Relaxed structures: MoAg

Biaxial strain was applied to MoAg in the (100) plane. Positive strain is tensile. Indices refer to the conventional cell of the ordered crystal (Cmmm). On the tetragonal axes of the simpler crystal in which Mo and Ag aren't told apart, (100) is of the type {001}. The atoms and the rest of the lattice relaxed, so that the only stress is the imposed one.

MoAg (Cmmm), -2% biaxial strain in the (100) plane, relaxed in PBE (VASP) (doubtful):
{"group": "Cmmm", "cell": {"a": 3.589, "b": 3.958, "c": 4.605}, "sites": [["Ag", "2c", 0, 0.5, 0.5], ["Mo", "2a", 0, 0, 0]]}

MoAg (Cmmm), -1% biaxial strain in the (100) plane, relaxed in PBE (VASP) (doubtful):
{"group": "Cmmm", "cell": {"a": 3.525, "b": 3.998, "c": 4.652}, "sites": [["Ag", "2c", 0, 0.5, 0.5], ["Mo", "2a", 0, 0, 0]]}

MoAg (Cmmm), +1% biaxial strain in the (100) plane, relaxed in PBE (VASP) (doubtful):
{"group": "Cmmm", "cell": {"a": 3.409, "b": 4.079, "c": 4.746}, "sites": [["Ag", "2c", 0, 0.5, 0.5], ["Mo", "2a", 0, 0, 0]]}

MoAg (Cmmm), +2% biaxial strain in the (100) plane, relaxed in PBE (VASP) (doubtful):
{"group": "Cmmm", "cell": {"a": 3.354, "b": 4.119, "c": 4.793}, "sites": [["Ag", "2c", 0, 0.5, 0.5], ["Mo", "2a", 0, 0, 0]]}

MoAg (Cmmm), +2% biaxial strain in the (100) plane, other dimensions held, relaxed in PBE (VASP) (doubtful):
{"group": "Cmmm", "cell": {"a": 3.465, "b": 4.119, "c": 4.793}, "sites": [["Ag", "2c", 0, 0.5, 0.5], ["Mo", "2a", 0, 0, 0]]}
